Relaxed structures: Be2Sn2P3As

In Be2Sn2P3As, every As atom was replaced by Sb or Bi. Each began in the structure of Be2Sn2P3As, and the atoms and the lattice relaxed within its symmetry.

Be2Sn2P3Sb (C2), relaxed in HSE06:
{"group": "C2", "cell": {"a": 12.401, "b": 5.567, "c": 5.553, "beta": 116.15}, "sites": [["Be", "4c", 0.1342, 0.9895, 0.4071], ["P", "2b", 0, 0.8107, 0.5], ["P", "4c", 0.2495, 0.2564, 0.703], ["Sb", "2a", 0, 0.1962, 0], ["Sn", "4c", 0.1288, 0.5254, 0.8653]]}

Be2Sn2P3Bi (C2), relaxed in HSE06:
{"group": "C2", "cell": {"a": 12.468, "b": 5.6, "c": 5.599, "beta": 115.98}, "sites": [["Be", "4c", 0.1381, 0.9866, 0.4204], ["Bi", "2a", 0, 0.1867, 0], ["P", "2b", 0, 0.8125, 0.5], ["P", "4c", 0.2498, 0.2593, 0.7052], ["Sn", "4c", 0.1283, 0.5292, 0.8645]]}

Be2Sn2P3Sb (C2), held on the lattice of Be2Sn2P3As, relaxed in HSE06:
{"group": "C2", "cell": {"a": 12.207, "b": 5.444, "c": 5.444, "beta": 116.3}, "sites": [["Be", "4c", 0.1346, 0.9889, 0.4081], ["P", "2b", 0, 0.8151, 0.5], ["P", "4c", 0.2493, 0.2565, 0.6993], ["Sb", "2a", 0, 0.1924, 0], ["Sn", "4c", 0.1288, 0.5256, 0.865]]}
